Relaxed structures: SrH2PbO2BrCl

In SrH2PbO2BrCl, every Pb atom was replaced by Ca, Ge or Sn. Each began in the structure of SrH2PbO2BrCl, and the atoms and the lattice relaxed within its symmetry.

SrH2PbO2BrCl (Cm), relaxed in AM05 (VASP):
{"group": "Cm", "cell": {"a": 11.483, "b": 4.011, "c": 7.277, "beta": 115.95}, "sites": [["Br", "2a", 0.2324, 0.5, 0.0487], ["Cl", "2a", 0.0731, 0.5, 0.3714], ["H", "2a", 0.0417, 0, 0.5916], ["H", "2a", 0.298, 0, 0.8465], ["O", "2a", 0.3788, 0, 0.8316], ["O", "2a", 0.4741, 0.5, 0.6395], ["Pb", "2a", 0.3543, 0, 0.4952], ["Sr", "2a", 0.0042, 0, 0.0079]]}

SrH2CaO2BrCl (Cm), relaxed in PBEsol (our DFT code) (doubtful: two programs disagree under PBEsol):
{"group": "Cm", "cell": {"a": 10.565, "b": 4.088, "c": 6.96, "beta": 107.05}, "sites": [["Br", "2a", 0.2262, 0, 0.5853], ["Ca", "2a", 0.0327, 0.5, 0.6677], ["Cl", "2a", 0.4429, 0, 0.2364], ["H", "2a", 0.276, 0.5, 0.9998], ["H", "2a", 0.381, 0.5, 0.7429], ["O", "2a", 0.1811, 0.5, 0.9827], ["O", "2a", 0.4776, 0.5, 0.7787], ["Sr", "2a", 0.1259, 0, 0.1258]]}

SrH2CaO2BrCl (Cm), relaxed in AM05 (VASP):
{"group": "Cm", "cell": {"a": 10.864, "b": 4.112, "c": 7.023, "beta": 107.83}, "sites": [["Br", "2a", 0.2279, 0, 0.5865], ["Ca", "2a", 0.0363, 0.5, 0.6672], ["Cl", "2a", 0.4435, 0, 0.2371], ["H", "2a", 0.2708, 0.5, 0.0069], ["H", "2a", 0.3858, 0.5, 0.7356], ["O", "2a", 0.178, 0.5, 0.9877], ["O", "2a", 0.4803, 0.5, 0.7725], ["Sr", "2a", 0.1208, 0, 0.1258]]}

SrH2GeO2BrCl (Cm), unstable to distortion according to a learned potential, relaxed in PBEsol (our DFT code):
{"group": "Cm", "cell": {"a": 11.189, "b": 3.79, "c": 7.111, "beta": 119.87}, "sites": [["Br", "2a", 0.2415, 0.5, 0.0368], ["Cl", "2a", 0.0936, 0.5, 0.401], ["Ge", "2a", 0.3503, 0, 0.5269], ["H", "2a", 0.0165, 0, 0.5617], ["H", "2a", 0.2913, 0, 0.8224], ["O", "2a", 0.3768, 0, 0.8149], ["O", "2a", 0.4586, 0.5, 0.6298], ["Sr", "2a", 0.028, 0, 0.039]]}

SrH2GeO2BrCl (Cm), unstable to distortion according to a learned potential, relaxed in AM05 (VASP):
{"group": "Cm", "cell": {"a": 11.367, "b": 3.814, "c": 7.198, "beta": 119.39}, "sites": [["Br", "2a", 0.2399, 0.5, 0.0338], ["Cl", "2a", 0.0925, 0.5, 0.3943], ["Ge", "2a", 0.3511, 0, 0.5323], ["H", "2a", 0.0137, 0, 0.561], ["H", "2a", 0.295, 0, 0.8273], ["O", "2a", 0.3781, 0, 0.8162], ["O", "2a", 0.4572, 0.5, 0.6297], ["Sr", "2a", 0.0291, 0, 0.0379]]}

SrH2SnO2BrCl (Cm), relaxed in PBEsol (our DFT code):
{"group": "Cm", "cell": {"a": 11.281, "b": 3.949, "c": 7.096, "beta": 117.0}, "sites": [["Br", "2a", 0.2304, 0.5, 0.027], ["Cl", "2a", 0.0706, 0.5, 0.3835], ["H", "2a", 0.0342, 0, 0.5827], ["H", "2a", 0.3012, 0, 0.8439], ["O", "2a", 0.3839, 0, 0.83], ["O", "2a", 0.4663, 0.5, 0.6331], ["Sn", "2a", 0.3536, 0, 0.5057], ["Sr", "2a", 0.0165, 0, 0.0266]]}

SrH2SnO2BrCl (Cm), relaxed in AM05 (VASP):
{"group": "Cm", "cell": {"a": 11.481, "b": 3.978, "c": 7.147, "beta": 115.39}, "sites": [["Br", "2a", 0.2286, 0.5, 0.0278], ["Cl", "2a", 0.0635, 0.5, 0.3755], ["H", "2a", 0.0318, 0, 0.5786], ["H", "2a", 0.3066, 0, 0.8509], ["O", "2a", 0.3871, 0, 0.8333], ["O", "2a", 0.4658, 0.5, 0.6318], ["Sn", "2a", 0.3571, 0, 0.5111], ["Sr", "2a", 0.0159, 0, 0.0235]]}

SrH2CaO2BrCl (Cm), held on the lattice of SrH2PbO2BrCl, relaxed in r2SCAN (our DFT code):
{"group": "Cm", "cell": {"a": 11.443, "b": 4.024, "c": 7.326, "beta": 117.14}, "sites": [["Br", "2a", 0.2456, 0.5, 0.0955], ["Ca", "2a", 0.3725, 0, 0.5013], ["Cl", "2a", 0.0762, 0.5, 0.3725], ["H", "2a", 0.0465, 0, 0.6034], ["H", "2a", 0.2856, 0, 0.8222], ["O", "2a", 0.3654, 0, 0.8087], ["O", "2a", 0.4744, 0.5, 0.6373], ["Sr", "2a", 0.4905, 0.5, 0.9916]]}

SrH2CaO2BrCl (Cm), held on the lattice of SrH2PbO2BrCl, relaxed in PBEsol (our DFT code):
{"group": "Cm", "cell": {"a": 11.304, "b": 3.975, "c": 7.231, "beta": 116.76}, "sites": [["Br", "2a", 0.247, 0.5, 0.0966], ["Ca", "2a", 0.37, 0, 0.5007], ["Cl", "2a", 0.0758, 0.5, 0.3709], ["H", "2a", 0.0456, 0, 0.5941], ["H", "2a", 0.2861, 0, 0.832], ["O", "2a", 0.3655, 0, 0.8112], ["O", "2a", 0.4743, 0.5, 0.6354], ["Sr", "2a", 0.4923, 0.5, 0.9916]]}

SrH2CaO2BrCl (Cm), held on the lattice of SrH2PbO2BrCl, relaxed in AM05 (VASP):
{"group": "Cm", "cell": {"a": 11.483, "b": 4.011, "c": 7.279, "beta": 115.92}, "sites": [["Br", "2a", 0.2464, 0.5, 0.0988], ["Ca", "2a", 0.3736, 0, 0.503], ["Cl", "2a", 0.0694, 0.5, 0.3643], ["H", "2a", 0.0444, 0, 0.5935], ["H", "2a", 0.2897, 0, 0.8349], ["O", "2a", 0.3675, 0, 0.8121], ["O", "2a", 0.4739, 0.5, 0.635], ["Sr", "2a", 0.4915, 0.5, 0.9909]]}
